Relaxed structures: AgCu5Sn2

In AgCu5Sn2, every Ag atom was replaced by Ni, Pd, In or Au. Each began in the structure of AgCu5Sn2, and the atoms and the lattice relaxed within its symmetry.

NiCu5Sn2 (Pmm2), relaxed in r2SCAN (VASP):
{"group": "Pmm2", "cell": {"a": 4.299, "b": 5.392, "c": 4.741}, "sites": [["Cu", "1b", 0, 0.5, 0.6947], ["Cu", "2g", 0, 0.2453, 0.1506], ["Cu", "2h", 0.5, 0.2457, 0.8457], ["Ni", "1c", 0.5, 0, 0.3251], ["Sn", "1a", 0, 0, 0.6483], ["Sn", "1d", 0.5, 0.5, 0.3392]]}

NiCu5Sn2 (Pmm2), relaxed in PBEsol (VASP):
{"group": "Pmm2", "cell": {"a": 4.274, "b": 5.361, "c": 4.729}, "sites": [["Cu", "1b", 0, 0.5, 0.6951], ["Cu", "2g", 0, 0.2458, 0.1504], ["Cu", "2h", 0.5, 0.2461, 0.8462], ["Ni", "1c", 0.5, 0, 0.3235], ["Sn", "1a", 0, 0, 0.6473], ["Sn", "1d", 0.5, 0.5, 0.3409]]}

PdCu5Sn2 (Pmm2), relaxed in r2SCAN (VASP):
{"group": "Pmm2", "cell": {"a": 4.356, "b": 5.547, "c": 4.767}, "sites": [["Cu", "1b", 0, 0.5, 0.6852], ["Cu", "2g", 0, 0.2596, 0.1508], ["Cu", "2h", 0.5, 0.2584, 0.84], ["Pd", "1c", 0.5, 0, 0.3209], ["Sn", "1a", 0, 0, 0.6724], ["Sn", "1d", 0.5, 0.5, 0.3398]]}

PdCu5Sn2 (Pmm2), relaxed in PBEsol (VASP):
{"group": "Pmm2", "cell": {"a": 4.331, "b": 5.506, "c": 4.75}, "sites": [["Cu", "1b", 0, 0.5, 0.6864], ["Cu", "2g", 0, 0.2589, 0.1506], ["Cu", "2h", 0.5, 0.2575, 0.8404], ["Pd", "1c", 0.5, 0, 0.3203], ["Sn", "1a", 0, 0, 0.67], ["Sn", "1d", 0.5, 0.5, 0.3411]]}

InCu5Sn2 (Pmm2), unstable to distortion according to a learned potential, relaxed in PBEsol (VASP):
{"group": "Pmm2", "cell": {"a": 4.211, "b": 6.154, "c": 4.905}, "sites": [["Cu", "1b", 0, 0.5, 0.6834], ["Cu", "2g", 0, 0.2931, 0.1377], ["Cu", "2h", 0.5, 0.2927, 0.8489], ["In", "1c", 0.5, 0, 0.2696], ["Sn", "1a", 0, 0, 0.7185], ["Sn", "1d", 0.5, 0.5, 0.3552]]}

AuCu5Sn2 (Pmm2), relaxed in PBEsol (VASP):
{"group": "Pmm2", "cell": {"a": 4.28, "b": 5.66, "c": 4.857}, "sites": [["Au", "1c", 0.5, 0, 0.295], ["Cu", "1b", 0, 0.5, 0.6905], ["Cu", "2g", 0, 0.2684, 0.1482], ["Cu", "2h", 0.5, 0.271, 0.8423], ["Sn", "1a", 0, 0, 0.6822], ["Sn", "1d", 0.5, 0.5, 0.3514]]}

NiCu5Sn2 (Pmm2), held on the lattice of AgCu5Sn2, relaxed in r2SCAN (VASP):
{"group": "Pmm2", "cell": {"a": 4.331, "b": 5.777, "c": 4.778}, "sites": [["Cu", "1b", 0, 0.5, 0.7047], ["Cu", "2g", 0, 0.2386, 0.1501], ["Cu", "2h", 0.5, 0.2435, 0.844], ["Ni", "1c", 0.5, 0, 0.3248], ["Sn", "1a", 0, 0, 0.6496], ["Sn", "1d", 0.5, 0.5, 0.3327]]}

NiCu5Sn2 (Pmm2), held on the lattice of AgCu5Sn2, relaxed in PBEsol (VASP):
{"group": "Pmm2", "cell": {"a": 4.318, "b": 5.686, "c": 4.766}, "sites": [["Cu", "1b", 0, 0.5, 0.7022], ["Cu", "2g", 0, 0.2412, 0.1501], ["Cu", "2h", 0.5, 0.2439, 0.8451], ["Ni", "1c", 0.5, 0, 0.323], ["Sn", "1a", 0, 0, 0.6483], ["Sn", "1d", 0.5, 0.5, 0.3362]]}
